Relaxed structures: BaSrAg2Sb2

In BaSrAg2Sb2, one Sb atom in 8 was replaced by As or Sn. All runs used one cell of 24 atoms, in which the atoms and the lattice relaxed.

As substituting for Sb in BaSrAg2Sb2 (P-3m1), 1 in 8, relaxed in r2SCAN (VASP):
{"group": "P3m1", "cell": {"a": 9.585, "c": 8.951}, "sites": [["Ag", "1a", 0, 0, 0.2675], ["Ag", "1b", "1/3", "2/3", 0.7302], ["Ag", "3d", 0.001, 0.5005, 0.2693], ["Ag", "3d", 0.3223, 0.1612, 0.7315], ["As", "1a", 0, 0, 0.7422], ["Ba", "1c", "2/3", "1/3", 0.9999], ["Ba", "3d", 0.1646, 0.3292, 0.9969], ["Sb", "1b", "1/3", "2/3", 0.258], ["Sb", "3d", 0.3334, 0.1667, 0.2598], ["Sb", "3d", 0.5006, 0.0013, 0.7408], ["Sr", "1c", "2/3", "1/3", 0.5014], ["Sr", "3d", 0.1644, 0.3288, 0.5021]]}

As substituting for Sb in BaSrAg2Sb2 (P-3m1), 1 in 8, relaxed in PBEsol (VASP):
{"group": "P3m1", "cell": {"a": 9.474, "c": 8.766}, "sites": [["Ag", "1a", 0, 0, 0.7293], ["Ag", "1c", "2/3", "1/3", 0.267], ["Ag", "3d", 0.1662, 0.3324, 0.2705], ["Ag", "3d", 0.5054, 0.0108, 0.7318], ["As", "1c", "2/3", "1/3", 0.7419], ["Ba", "1b", "1/3", "2/3", 0.9997], ["Ba", "3d", 0.3373, 0.1687, 0.9968], ["Sb", "1a", 0, 0, 0.2579], ["Sb", "3d", 0.0002, 0.5001, 0.2589], ["Sb", "3d", 0.1674, 0.3347, 0.7407], ["Sr", "1b", "1/3", "2/3", 0.5017], ["Sr", "3d", 0.3385, 0.1693, 0.5022]]}

Sn substituting for Sb in BaSrAg2Sb2 (P-3m1), 1 in 8, relaxed in r2SCAN (VASP):
{"group": "P3m1", "cell": {"a": 9.605, "c": 9.101}, "sites": [["Ag", "1a", 0, 0, 0.2737], ["Ag", "1b", "1/3", "2/3", 0.7317], ["Ag", "3d", 0.3297, 0.1649, 0.7324], ["Ag", "3d", 0.5, 0, 0.2698], ["Ba", "1c", "2/3", "1/3", 0.9994], ["Ba", "3d", 0.1658, 0.3315, 0.001], ["Sb", "1b", "1/3", "2/3", 0.2592], ["Sb", "3d", 0.3343, 0.1672, 0.2574], ["Sb", "3d", 0.5004, 0.0008, 0.7392], ["Sn", "1a", 0, 0, 0.7401], ["Sr", "1c", "2/3", "1/3", 0.499], ["Sr", "3d", 0.1658, 0.3317, 0.4992]]}

Sn substituting for Sb in BaSrAg2Sb2 (P-3m1), 1 in 8, relaxed in PBEsol (VASP):
{"group": "P3m1", "cell": {"a": 9.515, "c": 8.803}, "sites": [["Ag", "1a", 0, 0, 0.7482], ["Ag", "1c", "2/3", "1/3", 0.3397], ["Ag", "3d", 0.1677, 0.3353, 0.2676], ["Ag", "3d", 0.5019, 0.0038, 0.7295], ["Ba", "1b", "1/3", "2/3", 0.0005], ["Ba", "3d", 0.3446, 0.1723, 0.0009], ["Sb", "1a", 0, 0, 0.2414], ["Sb", "3d", 0.1673, 0.3346, 0.7412], ["Sb", "3d", 0.5014, 0.0028, 0.2549], ["Sn", "1c", "2/3", "1/3", 0.6977], ["Sr", "1b", "1/3", "2/3", 0.4963], ["Sr", "3d", 0.317, 0.1585, 0.4979]]}
